Relaxed structures: Mg4ZnSeTe4

Biaxial strain was applied to Mg4ZnSeTe4 in the (001) plane. Positive strain is tensile. Indices refer to the conventional cell of the ordered crystal (Cm). The atoms and the rest of the lattice relaxed, so that the only stress is the imposed one.

Mg4ZnSeTe4 (Cm), relaxed in HSE06 (our DFT code):
{"group": "Cm", "cell": {"a": 14.761, "b": 4.45, "c": 10.904, "beta": 119.32}, "sites": [["Mg", "2a", 0.0001, 0, 0.0085], ["Mg", "2a", 0.1884, 0, 0.7748], ["Mg", "2a", 0.2989, 0.5, 0.1987], ["Mg", "2a", 0.4102, 0, 0.6008], ["Se", "2a", 0.0994, 0.5, 0.6427], ["Te", "2a", 0.0088, 0, 0.271], ["Te", "2a", 0.1978, 0, 0.0376], ["Te", "2a", 0.296, 0.5, 0.452], ["Te", "2a", 0.3977, 0, 0.8483], ["Zn", "2a", 0.1026, 0.5, 0.4157]]}

Mg4ZnSeTe4 (Cm), +0.75% biaxial strain in the (001) plane, relaxed in HSE06 (our DFT code):
{"group": "Cm", "cell": {"a": 14.872, "b": 4.483, "c": 10.887, "beta": 119.99}, "sites": [["Mg", "2a", 0.0003, 0, 0.008], ["Mg", "2a", 0.1885, 0, 0.7745], ["Mg", "2a", 0.2992, 0.5, 0.1985], ["Mg", "2a", 0.4103, 0, 0.6007], ["Se", "2a", 0.0993, 0.5, 0.643], ["Te", "2a", 0.0087, 0, 0.2711], ["Te", "2a", 0.1975, 0, 0.0378], ["Te", "2a", 0.2959, 0.5, 0.4523], ["Te", "2a", 0.3975, 0, 0.8484], ["Zn", "2a", 0.1028, 0.5, 0.4157]]}

Mg4ZnSeTe4 (Cm), +0.75% biaxial strain in the (001) plane, relaxed in PBEsol (VASP):
{"group": "Cm", "cell": {"a": 14.792, "b": 4.456, "c": 10.828, "beta": 119.95}, "sites": [["Mg", "2a", 0.001, 0, 0.0099], ["Mg", "2a", 0.1882, 0, 0.7725], ["Mg", "2a", 0.2993, 0.5, 0.1988], ["Mg", "2a", 0.4103, 0, 0.6003], ["Se", "2a", 0.0991, 0.5, 0.6414], ["Te", "2a", 0.0099, 0, 0.274], ["Te", "2a", 0.1976, 0, 0.0366], ["Te", "2a", 0.2942, 0.5, 0.452], ["Te", "2a", 0.3979, 0, 0.8489], ["Zn", "2a", 0.1026, 0.5, 0.4155]]}

Mg4ZnSeTe4 (Cm), +0.75% biaxial strain in the (001) plane, relaxed in r2SCAN (our DFT code):
{"group": "Cm", "cell": {"a": 14.859, "b": 4.478, "c": 10.878, "beta": 119.99}, "sites": [["Mg", "2a", 0.0007, 0, 0.0088], ["Mg", "2a", 0.1882, 0, 0.7734], ["Mg", "2a", 0.2993, 0.5, 0.1986], ["Mg", "2a", 0.4102, 0, 0.6006], ["Se", "2a", 0.099, 0.5, 0.642], ["Te", "2a", 0.0093, 0, 0.2725], ["Te", "2a", 0.1976, 0, 0.0374], ["Te", "2a", 0.2952, 0.5, 0.4521], ["Te", "2a", 0.3976, 0, 0.8487], ["Zn", "2a", 0.1029, 0.5, 0.4158]]}

Mg4ZnSeTe4 (Cm), +1.5% biaxial strain in the (001) plane, relaxed in HSE06 (our DFT code):
{"group": "Cm", "cell": {"a": 14.983, "b": 4.516, "c": 10.873, "beta": 120.68}, "sites": [["Mg", "2a", 0.0005, 0, 0.0076], ["Mg", "2a", 0.1885, 0, 0.7742], ["Mg", "2a", 0.2994, 0.5, 0.1983], ["Mg", "2a", 0.4105, 0, 0.6006], ["Se", "2a", 0.0993, 0.5, 0.6433], ["Te", "2a", 0.0087, 0, 0.2713], ["Te", "2a", 0.1971, 0, 0.038], ["Te", "2a", 0.2958, 0.5, 0.4525], ["Te", "2a", 0.3972, 0, 0.8485], ["Zn", "2a", 0.103, 0.5, 0.4157]]}

Mg4ZnSeTe4 (Cm), +1.5% biaxial strain in the (001) plane, relaxed in PBEsol (VASP):
{"group": "Cm", "cell": {"a": 14.902, "b": 4.489, "c": 10.812, "beta": 120.68}, "sites": [["Mg", "2a", 0.0012, 0, 0.0095], ["Mg", "2a", 0.1882, 0, 0.7722], ["Mg", "2a", 0.2996, 0.5, 0.1986], ["Mg", "2a", 0.4104, 0, 0.6002], ["Se", "2a", 0.099, 0.5, 0.6417], ["Te", "2a", 0.0099, 0, 0.2741], ["Te", "2a", 0.1973, 0, 0.0368], ["Te", "2a", 0.294, 0.5, 0.4522], ["Te", "2a", 0.3976, 0, 0.849], ["Zn", "2a", 0.1029, 0.5, 0.4156]]}

Mg4ZnSeTe4 (Cm), +1.5% biaxial strain in the (001) plane, relaxed in r2SCAN (our DFT code):
{"group": "Cm", "cell": {"a": 14.97, "b": 4.511, "c": 10.864, "beta": 120.69}, "sites": [["Mg", "2a", 0.0008, 0, 0.0084], ["Mg", "2a", 0.1882, 0, 0.7731], ["Mg", "2a", 0.2995, 0.5, 0.1984], ["Mg", "2a", 0.4104, 0, 0.6005], ["Se", "2a", 0.099, 0.5, 0.6423], ["Te", "2a", 0.0093, 0, 0.2726], ["Te", "2a", 0.1973, 0, 0.0375], ["Te", "2a", 0.2951, 0.5, 0.4524], ["Te", "2a", 0.3973, 0, 0.8489], ["Zn", "2a", 0.1031, 0.5, 0.4158]]}

Mg4ZnSeTe4 (Cm), +2.25% biaxial strain in the (001) plane, relaxed in HSE06 (our DFT code):
{"group": "Cm", "cell": {"a": 15.094, "b": 4.55, "c": 10.861, "beta": 121.38}, "sites": [["Mg", "2a", 0.0006, 0, 0.0072], ["Mg", "2a", 0.1885, 0, 0.774], ["Mg", "2a", 0.2996, 0.5, 0.1981], ["Mg", "2a", 0.4106, 0, 0.6005], ["Se", "2a", 0.0992, 0.5, 0.6436], ["Te", "2a", 0.0087, 0, 0.2714], ["Te", "2a", 0.1968, 0, 0.0382], ["Te", "2a", 0.2957, 0.5, 0.4528], ["Te", "2a", 0.397, 0, 0.8486], ["Zn", "2a", 0.1033, 0.5, 0.4157]]}

Mg4ZnSeTe4 (Cm), +2.25% biaxial strain in the (001) plane, relaxed in PBEsol (VASP):
{"group": "Cm", "cell": {"a": 15.013, "b": 4.522, "c": 10.799, "beta": 121.44}, "sites": [["Mg", "2a", 0.0013, 0, 0.009], ["Mg", "2a", 0.1882, 0, 0.7719], ["Mg", "2a", 0.2998, 0.5, 0.1984], ["Mg", "2a", 0.4106, 0, 0.6001], ["Se", "2a", 0.0989, 0.5, 0.642], ["Te", "2a", 0.0099, 0, 0.2743], ["Te", "2a", 0.1969, 0, 0.0369], ["Te", "2a", 0.2939, 0.5, 0.4525], ["Te", "2a", 0.3972, 0, 0.8491], ["Zn", "2a", 0.1032, 0.5, 0.4157]]}

Mg4ZnSeTe4 (Cm), +2.25% biaxial strain in the (001) plane, relaxed in r2SCAN (our DFT code):
{"group": "Cm", "cell": {"a": 15.081, "b": 4.545, "c": 10.853, "beta": 121.4}, "sites": [["Mg", "2a", 0.0894, 0.5, 0.3995], ["Mg", "2a", 0.2003, 0, 0.8018], ["Mg", "2a", 0.3118, 0.5, 0.2272], ["Mg", "2a", 0.499, 0.5, 0.992], ["Se", "2a", 0.4011, 0, 0.3574], ["Te", "2a", 0.1029, 0.5, 0.151], ["Te", "2a", 0.205, 0, 0.5474], ["Te", "2a", 0.3031, 0.5, 0.9624], ["Te", "2a", 0.4907, 0.5, 0.7272], ["Zn", "2a", 0.3966, 0, 0.5841]]}

Mg4ZnSeTe4 (Cm), +2.25% biaxial strain in the (001) plane, other dimensions held, relaxed in HSE06 (our DFT code):
{"group": "Cm", "cell": {"a": 15.093, "b": 4.55, "c": 10.963, "beta": 119.87}, "sites": [["Mg", "2a", 0.0004, 0, 0.007], ["Mg", "2a", 0.1888, 0, 0.7749], ["Mg", "2a", 0.2996, 0.5, 0.1984], ["Mg", "2a", 0.4098, 0, 0.5998], ["Se", "2a", 0.099, 0.5, 0.643], ["Te", "2a", 0.0088, 0, 0.2712], ["Te", "2a", 0.1976, 0, 0.039], ["Te", "2a", 0.2957, 0.5, 0.4526], ["Te", "2a", 0.3975, 0, 0.8487], ["Zn", "2a", 0.1027, 0.5, 0.4155]]}

Mg4ZnSeTe4 (Cm), +2.25% biaxial strain in the (001) plane, other dimensions held, relaxed in PBEsol (VASP):
{"group": "Cm", "cell": {"a": 15.012, "b": 4.522, "c": 10.906, "beta": 119.79}, "sites": [["Mg", "2a", 0.001, 0, 0.0087], ["Mg", "2a", 0.1884, 0, 0.7729], ["Mg", "2a", 0.2998, 0.5, 0.1987], ["Mg", "2a", 0.4097, 0, 0.5994], ["Se", "2a", 0.0987, 0.5, 0.6413], ["Te", "2a", 0.0101, 0, 0.2741], ["Te", "2a", 0.1978, 0, 0.0379], ["Te", "2a", 0.294, 0.5, 0.4523], ["Te", "2a", 0.3977, 0, 0.8492], ["Zn", "2a", 0.1027, 0.5, 0.4153]]}

Mg4ZnSeTe4 (Cm), +2.25% biaxial strain in the (001) plane, other dimensions held, relaxed in r2SCAN (our DFT code):
{"group": "Cm", "cell": {"a": 15.08, "b": 4.545, "c": 10.953, "beta": 119.85}, "sites": [["Mg", "2a", 0.0903, 0.5, 0.4003], ["Mg", "2a", 0.2003, 0, 0.8015], ["Mg", "2a", 0.3115, 0.5, 0.2263], ["Mg", "2a", 0.4993, 0.5, 0.9923], ["Se", "2a", 0.4013, 0, 0.3579], ["Te", "2a", 0.1024, 0.5, 0.151], ["Te", "2a", 0.205, 0, 0.5476], ["Te", "2a", 0.3023, 0.5, 0.9615], ["Te", "2a", 0.4906, 0.5, 0.7274], ["Zn", "2a", 0.3972, 0, 0.5843]]}
